Relaxed structures: Zr5TiZn6

Films of Zr5TiZn6 with (010) faces were cut to different thicknesses. Each has the bulk's composition, and bare surfaces. Indices refer to the conventional cell of the ordered crystal (Cmmm). On the cubic axes of the simpler crystal in which Ti and Zr aren't told apart, (010) is of the type {110}. The in-plane lattice was held at the bulk's, and all atoms relaxed.

The (010) surface of Zr5TiZn6 (Cmmm), 6.9 Å film, relaxed in r2SCAN:
12
Lattice="6.6007 0 0 0 4.6499 0 0 0 17.6904" pbc="T T F"
Zr 3.3 0 6.457
Zn 1.736 2.325 6.564
Zn 4.865 2.325 6.564
Zr 0 0 6.659
Zn 1.813 0 8.845
Zn 4.787 0 8.845
Zr 0 2.325 8.845
Ti 3.3 2.325 8.845
Zr 0 0 11.031
Zn 1.736 2.325 11.126
Zn 4.865 2.325 11.126
Zr 3.3 0 11.233

The (010) surface of Zr5TiZn6 (Cmmm), 6.9 Å film, relaxed in PBEsol:
12
Lattice="6.5456 0 0 0 4.6072 0 0 0 17.6904" pbc="T T F"
Zr 3.273 0 6.499
Zn 1.718 2.304 6.567
Zn 4.828 2.304 6.567
Zr 0 0 6.705
Zn 1.799 0 8.845
Zn 4.747 0 8.845
Zr 0 2.304 8.845
Ti 3.273 2.304 8.845
Zr 0 0 10.985
Zn 1.718 2.304 11.123
Zn 4.828 2.304 11.123
Zr 3.273 0 11.192

The (010) surface of Zr5TiZn6 (Cmmm), 6.9 Å film, relaxed in r2SCAN+rVV10:
12
Lattice="6.5785 0 0 0 4.6342 0 0 0 17.6904" pbc="T T F"
Zr 3.289 0 6.457
Zn 1.731 2.317 6.574
Zn 4.848 2.317 6.574
Zr 0 0 6.658
Zn 1.808 0 8.845
Zn 4.771 0 8.845
Zr 0 2.317 8.845
Ti 3.289 2.317 8.845
Zr 0 0 11.033
Zn 1.731 2.317 11.116
Zn 4.848 2.317 11.116
Zr 3.289 0 11.233

The (010) surface of Zr5TiZn6 (Cmmm), 13.8 Å film, relaxed in r2SCAN:
24
Lattice="6.6007 0 0 0 4.6499 0 0 0 24.6021" pbc="T T F"
Zr 0 0 6.423
Zr 3.3 0 6.495
Zn 1.717 2.325 6.587
Zn 4.884 2.325 6.587
Zn 1.694 0 8.776
Zn 4.907 0 8.776
Zr 0 2.325 8.831
Ti 3.3 2.325 8.827
Zr 3.3 0 11.099
Zn 1.713 2.325 11.104
Zn 4.888 2.325 11.104
Zr 0 0 11.161
Zr 0 2.325 13.441
Zn 1.713 0 13.498
Zn 4.888 0 13.498
Zr 3.3 2.325 13.503
Zr 0 0 15.771
Ti 3.3 0 15.775
Zn 1.694 2.325 15.826
Zn 4.907 2.325 15.826
Zn 1.717 0 18.015
Zn 4.884 0 18.015
Zr 3.3 2.325 18.107
Zr 0 2.325 18.179

The (010) surface of Zr5TiZn6 (Cmmm), 13.8 Å film, relaxed in PBEsol:
24
Lattice="6.5456 0 0 0 4.6072 0 0 0 24.6021" pbc="T T F"
Zr 0 0 6.506
Zr 3.273 0 6.546
Zn 1.706 2.304 6.619
Zn 4.84 2.304 6.619
Zn 1.687 0 8.816
Zn 4.859 0 8.816
Zr 0 2.304 8.856
Ti 3.273 2.304 8.857
Zr 3.273 0 11.121
Zn 1.695 2.304 11.107
Zn 4.851 2.304 11.107
Zr 0 0 11.172
Zr 0 2.304 13.43
Zn 1.695 0 13.495
Zn 4.851 0 13.495
Zr 3.273 2.304 13.481
Zr 0 0 15.746
Ti 3.273 0 15.745
Zn 1.687 2.304 15.786
Zn 4.859 2.304 15.786
Zn 1.706 0 17.983
Zn 4.84 0 17.983
Zr 0 2.304 18.096
Zr 3.273 2.304 18.056

The (010) surface of Zr5TiZn6 (Cmmm), 13.8 Å film, relaxed in r2SCAN+rVV10:
24
Lattice="6.5785 0 0 0 4.6342 0 0 0 24.6021" pbc="T T F"
Zr 0 0 6.434
Zr 3.289 0 6.498
Zn 1.711 2.317 6.612
Zn 4.868 2.317 6.612
Zn 1.691 0 8.78
Zn 4.888 0 8.78
Zr 0 2.317 8.847
Ti 3.289 2.317 8.841
Zr 3.289 0 11.101
Zn 1.708 2.317 11.111
Zn 4.871 2.317 11.111
Zr 0 0 11.164
Zr 0 2.317 13.438
Zn 1.708 0 13.491
Zn 4.871 0 13.491
Zr 3.289 2.317 13.501
Zr 0 0 15.755
Ti 3.289 0 15.761
Zn 1.691 2.317 15.822
Zn 4.888 2.317 15.822
Zn 1.711 0 17.99
Zn 4.868 0 17.99
Zr 3.289 2.317 18.104
Zr 0 2.317 18.169

The (010) surface of Zr5TiZn6 (Cmmm), 20.7 Å film, relaxed in r2SCAN:
36
Lattice="6.6007 0 0 0 4.6499 0 0 0 31.5138" pbc="T T F"
Zr 0 0 6.391
Zr 3.3 0 6.461
Zn 1.719 2.325 6.549
Zn 4.882 2.325 6.549
Zn 1.696 0 8.748
Zn 4.905 0 8.748
Zr 0 2.325 8.791
Ti 3.3 2.325 8.791
Zr 0 0 11.132
Zr 3.3 0 11.073
Zn 1.71 2.325 11.054
Zn 4.89 2.325 11.054
Zr 0 2.325 13.394
Zr 3.3 2.325 13.45
Zn 1.708 0 13.488
Zn 4.892 0 13.488
Zr 0 0 15.757
Ti 3.3 0 15.757
Zn 1.697 2.325 15.757
Zn 4.904 2.325 15.757
Zn 1.708 0 18.026
Zn 4.892 0 18.026
Zr 0 2.325 18.12
Zr 3.3 2.325 18.064
Zr 0 0 20.381
Zr 3.3 0 20.44
Zn 1.71 2.325 20.459
Zn 4.89 2.325 20.459
Zr 0 2.325 22.723
Ti 3.3 2.325 22.722
Zn 1.696 0 22.765
Zn 4.905 0 22.765
Zn 1.719 2.325 24.965
Zn 4.882 2.325 24.965
Zr 0 0 25.123
Zr 3.3 0 25.053

The (010) surface of Zr5TiZn6 (Cmmm), 20.7 Å film, relaxed in PBEsol:
36
Lattice="6.5456 0 0 0 4.6072 0 0 0 31.5138" pbc="T T F"
Zr 0 0 6.508
Zr 3.273 0 6.544
Zn 1.705 2.304 6.614
Zn 4.841 2.304 6.614
Zn 1.69 0 8.821
Zn 4.856 0 8.821
Zr 0 2.304 8.851
Ti 3.273 2.304 8.851
Zr 3.273 0 11.129
Zn 1.697 2.304 11.091
Zn 4.849 2.304 11.091
Zr 0 0 11.173
Zr 0 2.304 13.408
Zn 1.691 0 13.513
Zn 4.855 0 13.513
Zr 3.273 2.304 13.468
Zr 0 0 15.757
Ti 3.273 0 15.757
Zn 1.68 2.304 15.757
Zn 4.866 2.304 15.757
Zn 1.691 0 18.001
Zn 4.855 0 18.001
Zr 3.273 2.304 18.046
Zr 0 2.304 18.105
Zr 0 0 20.341
Zr 3.273 0 20.385
Zn 1.697 2.304 20.423
Zn 4.849 2.304 20.423
Zn 1.69 0 22.692
Zn 4.856 0 22.692
Zr 0 2.304 22.662
Ti 3.273 2.304 22.662
Zn 1.705 2.304 24.899
Zn 4.841 2.304 24.899
Zr 0 0 25.005
Zr 3.273 0 24.97

The (010) surface of Zr5TiZn6 (Cmmm), 20.7 Å film, relaxed in r2SCAN+rVV10:
36
Lattice="6.5785 0 0 0 4.6342 0 0 0 31.5138" pbc="T T F"
Zr 0 0 6.414
Zr 3.289 0 6.474
Zn 1.713 2.317 6.586
Zn 4.866 2.317 6.586
Zn 1.694 0 8.765
Zn 4.884 0 8.765
Zr 0 2.317 8.819
Ti 3.289 2.317 8.817
Zr 0 0 11.146
Zr 3.289 0 11.09
Zn 1.706 2.317 11.072
Zn 4.872 2.317 11.072
Zr 0 2.317 13.4
Zn 1.702 0 13.495
Zn 4.876 0 13.495
Zr 3.289 2.317 13.459
Zr 0 0 15.757
Ti 3.289 0 15.757
Zn 1.69 2.317 15.757
Zn 4.889 2.317 15.757
Zn 1.702 0 18.018
Zn 4.876 0 18.018
Zr 0 2.317 18.114
Zr 3.289 2.317 18.055
Zr 0 0 20.368
Zr 3.289 0 20.424
Zn 1.706 2.317 20.442
Zn 4.872 2.317 20.442
Zn 1.694 0 22.749
Zn 4.884 0 22.749
Zr 0 2.317 22.695
Ti 3.289 2.317 22.697
Zn 1.713 2.317 24.928
Zn 4.866 2.317 24.928
Zr 3.289 0 25.04
Zr 0 0 25.1
